Relaxed structures: Co2AuSn4

Hydrostatic pressure was applied to Co2AuSn4. The atoms and the lattice relaxed at each pressure.

Co2AuSn4 (R-3m), relaxed in PBEsol (VASP):
{"group": "R-3m", "cell": {"a": 4.134, "c": 26.956}, "sites": [["Au", "3a", 0, 0, 0], ["Co", "6c", 0, 0, 0.0986], ["Sn", "6c", 0, 0, 0.1991], ["Sn", "6c", 0, 0, 0.3903]]}

Co2AuSn4 (R-3m), at 2.5 GPa, relaxed in r2SCAN (VASP):
{"group": "R-3m", "cell": {"a": 4.128, "c": 26.948}, "sites": [["Au", "3a", 0, 0, 0], ["Co", "6c", 0, 0, 0.0987], ["Sn", "6c", 0, 0, 0.199], ["Sn", "6c", 0, 0, 0.3908]]}

Co2AuSn4 (R-3m), at 2.5 GPa, relaxed in PBEsol (VASP):
{"group": "R-3m", "cell": {"a": 4.104, "c": 26.796}, "sites": [["Au", "3a", 0, 0, 0], ["Co", "6c", 0, 0, 0.0986], ["Sn", "6c", 0, 0, 0.1991], ["Sn", "6c", 0, 0, 0.3902]]}

Co2AuSn4 (R-3m), at 5 GPa, relaxed in r2SCAN (VASP):
{"group": "R-3m", "cell": {"a": 4.101, "c": 26.794}, "sites": [["Au", "3a", 0, 0, 0], ["Co", "6c", 0, 0, 0.0987], ["Sn", "6c", 0, 0, 0.1989], ["Sn", "6c", 0, 0, 0.3907]]}

Co2AuSn4 (R-3m), at 5 GPa, relaxed in PBEsol (VASP):
{"group": "R-3m", "cell": {"a": 4.077, "c": 26.647}, "sites": [["Au", "3a", 0, 0, 0], ["Co", "6c", 0, 0, 0.0986], ["Sn", "6c", 0, 0, 0.199], ["Sn", "6c", 0, 0, 0.3901]]}

Co2AuSn4 (R-3m), at 10 GPa, relaxed in r2SCAN (VASP):
{"group": "R-3m", "cell": {"a": 4.053, "c": 26.529}, "sites": [["Au", "3a", 0, 0, 0], ["Co", "6c", 0, 0, 0.0987], ["Sn", "6c", 0, 0, 0.1989], ["Sn", "6c", 0, 0, 0.3904]]}

Co2AuSn4 (R-3m), at 10 GPa, relaxed in PBEsol (VASP):
{"group": "R-3m", "cell": {"a": 4.03, "c": 26.388}, "sites": [["Au", "3a", 0, 0, 0], ["Co", "6c", 0, 0, 0.0986], ["Sn", "6c", 0, 0, 0.199], ["Sn", "6c", 0, 0, 0.3899]]}
